Relaxed structures: CaCu4SbAs

Hydrostatic pressure was applied to CaCu4SbAs. The atoms and the lattice relaxed at each pressure.

CaCu4SbAs (Cmmm), relaxed in WC (GPAW):
{"group": "Cmmm", "cell": {"a": 10.564, "b": 10.874, "c": 4.019}, "sites": [["As", "4g", 0.2196, 0.5, 0], ["Ca", "2a", 0, 0, 0], ["Ca", "2c", 0, 0.5, 0.5], ["Cu", "8p", 0.1358, 0.2907, 0], ["Cu", "8q", 0.2284, 0.1291, 0.5], ["Sb", "4j", 0, 0.2179, 0.5]]}

CaCu4SbAs (Cmmm), relaxed in SCAN (GPAW):
{"group": "Cmmm", "cell": {"a": 10.562, "b": 10.928, "c": 4.01}, "sites": [["As", "4g", 0.2201, 0.5, 0], ["Ca", "2a", 0, 0, 0], ["Ca", "2c", 0, 0.5, 0.5], ["Cu", "8p", 0.1357, 0.2923, 0], ["Cu", "8q", 0.2278, 0.1291, 0.5], ["Sb", "4j", 0, 0.2191, 0.5]]}

CaCu4SbAs (Cmmm), at 3 GPa, relaxed in r2SCAN (VASP):
{"group": "Cmmm", "cell": {"a": 10.519, "b": 10.845, "c": 4.006}, "sites": [["As", "4g", 0.2192, 0.5, 0], ["Ca", "2a", 0, 0, 0], ["Ca", "2c", 0, 0.5, 0.5], ["Cu", "8p", 0.1357, 0.2914, 0], ["Cu", "8q", 0.2293, 0.1293, 0.5], ["Sb", "4j", 0, 0.2178, 0.5]]}

CaCu4SbAs (Cmmm), at 3 GPa, relaxed in PBEsol (VASP):
{"group": "Cmmm", "cell": {"a": 10.444, "b": 10.696, "c": 3.99}, "sites": [["As", "4g", 0.2189, 0.5, 0], ["Ca", "2a", 0, 0, 0], ["Ca", "2c", 0, 0.5, 0.5], ["Cu", "8p", 0.1356, 0.2892, 0], ["Cu", "8q", 0.2296, 0.1285, 0.5], ["Sb", "4j", 0, 0.2169, 0.5]]}

CaCu4SbAs (Cmmm), at 6 GPa, relaxed in r2SCAN (VASP):
{"group": "Cmmm", "cell": {"a": 10.417, "b": 10.718, "c": 3.983}, "sites": [["As", "4g", 0.2185, 0.5, 0], ["Ca", "2a", 0, 0, 0], ["Ca", "2c", 0, 0.5, 0.5], ["Cu", "8p", 0.1351, 0.2903, 0], ["Cu", "8q", 0.2296, 0.1289, 0.5], ["Sb", "4j", 0, 0.2169, 0.5]]}

CaCu4SbAs (Cmmm), at 6 GPa, relaxed in PBEsol (VASP):
{"group": "Cmmm", "cell": {"a": 10.341, "b": 10.578, "c": 3.969}, "sites": [["As", "4g", 0.2182, 0.5, 0], ["Ca", "2a", 0, 0, 0], ["Ca", "2c", 0, 0.5, 0.5], ["Cu", "8p", 0.135, 0.2882, 0], ["Cu", "8q", 0.2303, 0.1282, 0.5], ["Sb", "4j", 0, 0.2158, 0.5]]}

CaCu4SbAs (Cmmm), at 12 GPa, relaxed in r2SCAN (VASP):
{"group": "Cmmm", "cell": {"a": 10.237, "b": 10.508, "c": 3.946}, "sites": [["As", "4g", 0.2172, 0.5, 0], ["Ca", "2a", 0, 0, 0], ["Ca", "2c", 0, 0.5, 0.5], ["Cu", "8p", 0.1343, 0.2885, 0], ["Cu", "8q", 0.2308, 0.1281, 0.5], ["Sb", "4j", 0, 0.2153, 0.5]]}

CaCu4SbAs (Cmmm), at 12 GPa, relaxed in PBEsol (VASP):
{"group": "Cmmm", "cell": {"a": 10.162, "b": 10.375, "c": 3.936}, "sites": [["As", "4g", 0.2169, 0.5, 0], ["Ca", "2a", 0, 0, 0], ["Ca", "2c", 0, 0.5, 0.5], ["Cu", "8p", 0.1339, 0.2866, 0], ["Cu", "8q", 0.2317, 0.1277, 0.5], ["Sb", "4j", 0, 0.2139, 0.5]]}

CaCu4SbAs (Cmmm), at 12 GPa, relaxed in WC (GPAW):
{"group": "Cmmm", "cell": {"a": 10.169, "b": 10.413, "c": 3.94}, "sites": [["As", "4g", 0.2166, 0.5, 0], ["Ca", "2a", 0, 0, 0], ["Ca", "2c", 0, 0.5, 0.5], ["Cu", "8p", 0.1335, 0.2869, 0], ["Cu", "8q", 0.2312, 0.1276, 0.5], ["Sb", "4j", 0, 0.2139, 0.5]]}

CaCu4SbAs (Cmmm), at 12 GPa, relaxed in SCAN (GPAW):
{"group": "Cmmm", "cell": {"a": 10.191, "b": 10.457, "c": 3.922}, "sites": [["As", "4g", 0.2176, 0.5, 0], ["Ca", "2a", 0, 0, 0], ["Ca", "2c", 0, 0.5, 0.5], ["Cu", "8p", 0.1339, 0.2884, 0], ["Cu", "8q", 0.2296, 0.1274, 0.5], ["Sb", "4j", 0, 0.2155, 0.5]]}
